CaZnO2 (Cm)

CaZnO2 was built from MgZnO2 (Cm; itself made from ZnO by substitution) by replacing Mg by Ca.

Structure relaxed by PBE in the program VASP. Relaxed separately: the machine-learned potential MACE-MPA-0.

Computing times, on virtual CPUs of a shared server
Method | k-points | One run
PBE (VASP) | 12×8×12 | 2.8 min on 12 CPUs
MACE-MPA-0 | n/a | under 1 s on 1 CPU
One run is the wall time to compute the 8-atom cell from scratch, at fixed geometry with those k-points, plus any analysis of its bands, orbitals and charges, which differs between methods.

data_CaZnO2
_symmetry_space_group_name_H-M 'Cm'
_symmetry_Int_Tables_number 8
_cell_length_a 11.736
_cell_length_b 3.59
_cell_length_c 6.451
_cell_angle_alpha 90
_cell_angle_beta 121.49
_cell_angle_gamma 90
loop_
_atom_site_label
_atom_site_fract_x
_atom_site_fract_y
_atom_site_fract_z
O1 0.9384 0 0.5759
O2 0.2121 0 0.58
O3 0.4685 0 0.156
O4 0.7051 0 0.0093
Ca1 0.7145 0 0.3755
Ca2 0.4756 0 0.7955
Zn1 0.9943 0 0.3449
Zn2 0.2522 0 0.9235

Ca has 5 O at 2.18 to 2.65 Å; Zn has 4 O at 1.92 to 2.19 Å.

At 0 K, MACE-MPA-0 finds no imaginary vibration in a supercell of 64 atoms.

Band gap (eV): PBE gives 1.90
Formation energy (eV/atom): PBE gives −2.103, MACE-MPA-0 gives −2.233
Volume per atom (Å³): PBE gives 14.48, MACE-MPA-0 gives 14.55
Bulk modulus (GPa): MACE-MPA-0 gives 93

In PBE the gap is direct; the valence edge is mainly O p; the conduction edge is mainly Zn s and O s. The force field rigid-ion Morse has no result, as it relaxes the crystal to another structure.